Relaxed structures: WMoSi4

Films of WMoSi4 with (110) faces were cut to different thicknesses. Each has the bulk's composition, and bare surfaces. The in-plane lattice was held at the bulk's, and all atoms relaxed.

The (110) surface of WMoSi4 (P4/mmm), 4.6 Å film, relaxed in PBE (GPAW):
12
Lattice="7.8779 0 0 0 4.5601 0 0 0 15.2793" pbc="T T F"
Si 2.638 2.28 6.319
Si 5.24 2.28 6.319
Mo 0 2.28 6.512
Si 1.289 0 6.605
Si 6.588 0 6.605
W 3.939 0 6.757
W 3.939 2.28 8.522
Si 1.289 2.28 8.675
Si 6.588 2.28 8.675
Mo 0 0 8.768
Si 2.638 0 8.96
Si 5.24 0 8.96

The (110) surface of WMoSi4 (P4/mmm), 6.8 Å film, relaxed in PBE (GPAW):
18
Lattice="7.8779 0 0 0 4.5601 0 0 0 17.5587" pbc="T T F"
Si 1.288 0 6.512
Si 6.59 0 6.512
Si 2.656 2.28 6.451
Si 5.222 2.28 6.451
W 3.939 0 6.624
Mo 0 2.28 6.593
Mo 0 0 8.779
Si 2.628 0 8.779
Si 5.25 0 8.779
Si 1.29 2.28 8.779
W 3.939 2.28 8.779
Si 6.588 2.28 8.779
W 3.939 0 10.935
Si 1.288 0 11.046
Si 6.59 0 11.046
Mo 0 2.28 10.966
Si 2.656 2.28 11.108
Si 5.222 2.28 11.108

The (110) surface of WMoSi4 (P4/mmm), 9.1 Å film, relaxed in PBE (GPAW):
24
Lattice="7.8779 0 0 0 4.5601 0 0 0 19.838" pbc="T T F"
Si 2.669 2.28 6.441
Si 5.209 2.28 6.441
Si 1.273 0 6.506
Si 6.605 0 6.506
W 3.939 0 6.621
Mo 0 2.28 6.597
Mo 0 0 8.806
Si 2.623 0 8.772
Si 5.254 0 8.772
Si 1.298 2.28 8.752
W 3.939 2.28 8.789
Si 6.58 2.28 8.752
W 3.939 0 11.049
Mo 0 2.28 11.032
Si 1.298 0 11.086
Si 6.58 0 11.086
Si 2.623 2.28 11.066
Si 5.254 2.28 11.066
Mo 0 0 13.241
W 3.939 2.28 13.217
Si 1.273 2.28 13.332
Si 6.605 2.28 13.332
Si 2.669 0 13.397
Si 5.209 0 13.397
